Trigonal MnFeCo3Pt3 from first principles

This crystal was built from MnFeCo3Ni3 (R-3m; itself made from Ni3Fe by substitution) by replacing Ni by Pt.

Method
Quantum ESPRESSO relaxed the cell in PBEsol, with GBRV 1.5 ultrasoft PBEsol pseudopotentials, cutoffs of 45 Ry for the orbitals and 360 Ry for the density, and Gaussian smearing of 0.1 eV. That geometry also served for r2SCAN (VASP). A copy was also relaxed with the machine-learned potential PET-OMat-S.

Computing times, on virtual CPUs of a shared server
Method | k-points | One run
PBEsol (Quantum ESPRESSO) | 10×10×10 | 6.4 min on 16 CPUs
r2SCAN (VASP) | 10×10×10 | not given
PET-OMat-S | n/a | under 1 s on 1 CPU
One run is the wall time to compute the 8-atom cell from scratch, at fixed geometry with those k-points, plus any analysis of its bands, orbitals and charges, which differs between methods.

The formation energy's elemental references include antiferromagnetic fcc Mn. Bulk MnFeCo3Pt3 was computed with parallel spins. At its relaxed geometry under PBEsol, one antiparallel start ends about 165 meV per magnetic atom higher, and no other order was tried.

Structure
The crystal is trigonal (R-3m). Its primitive cell in JSON:
{"lattice_angstrom": [[-2.6351, 1.5213, 4.2418], [0.0, -3.0427, 4.2418], [2.6351, 1.5213, 4.2418]], "species": ["Mn", "Fe", "Co", "Co", "Co", "Pt", "Pt", "Pt"], "fractional": [[0.5, 0.5, 0.5], [0.0, 0.0, 0.0], [0.5, 0.0, 0.0], [0.0, 0.5, 0.0], [0.0, 0.0, 0.5], [0.5, 0.0, 0.5], [0.5, 0.5, 0.0], [0.0, 0.5, 0.5]]}

Properties
Property | PBEsol | PET-OMat-S | r2SCAN
Formation energy (eV/atom) | −0.083 | −0.115 | n/a
Spin moment per atom (μB) | 1.50 | n/a | 1.63
Volume per atom (Å³) | 12.75 | 13.29 | n/a
Bulk modulus (GPa) | n/a | 161 | n/a

It has no band gap in PBEsol, and the states at the Fermi level are mainly Co d and Pt d.

Stability
At 0 K, PET-OMat-S finds no imaginary vibration in a supercell of 64 atoms.